Relaxed structures: LiH2OCl

In LiH2OCl, every Li atom was replaced by Na, K, Cu or Ag. Each began in the structure of LiH2OCl, and the atoms and the lattice relaxed within its symmetry.

NaH2OCl (Cmcm), relaxed in PBEsol (VASP):
{"group": "Cmcm", "cell": {"a": 7.944, "b": 8.367, "c": 8.267}, "sites": [["Cl", "8g", 0.2357, 0.0583, 0.25], ["H", "16h", 0.0977, 0.3234, 0.5898], ["Na", "4a", 0, 0, 0], ["Na", "4c", 0, 0.3292, 0.25], ["O", "8f", 0, 0.2802, 0.5284]]}

KH2OCl (Cmcm), relaxed in PBEsol (VASP):
{"group": "Cmcm", "cell": {"a": 8.463, "b": 9.41, "c": 9.003}, "sites": [["Cl", "8g", 0.2375, 0.0887, 0.25], ["H", "16h", 0.0921, 0.3216, 0.604], ["K", "4a", 0, 0, 0], ["K", "4c", 0, 0.3509, 0.25], ["O", "8f", 0, 0.2874, 0.5454]]}

CuH2OCl (Cmcm), unstable to distortion according to a learned potential, relaxed in PBEsol (VASP):
{"group": "Cmcm", "cell": {"a": 8.133, "b": 7.705, "c": 7.331}, "sites": [["Cl", "8g", 0.2356, 0.4537, 0.75], ["Cu", "4a", 0, 0, 0], ["Cu", "4c", 0, 0.3927, 0.25], ["H", "16h", 0.0966, 0.3024, 0.5762], ["O", "8f", 0, 0.2512, 0.5086]]}

AgH2OCl (Cmcm), relaxed in PBEsol (VASP):
{"group": "Cmcm", "cell": {"a": 7.751, "b": 8.396, "c": 8.109}, "sites": [["Ag", "4a", 0, 0, 0], ["Ag", "4c", 0, 0.3348, 0.25], ["Cl", "8g", 0.2302, 0.0401, 0.25], ["H", "16h", 0.1013, 0.3358, 0.5917], ["O", "8f", 0, 0.29, 0.5327]]}
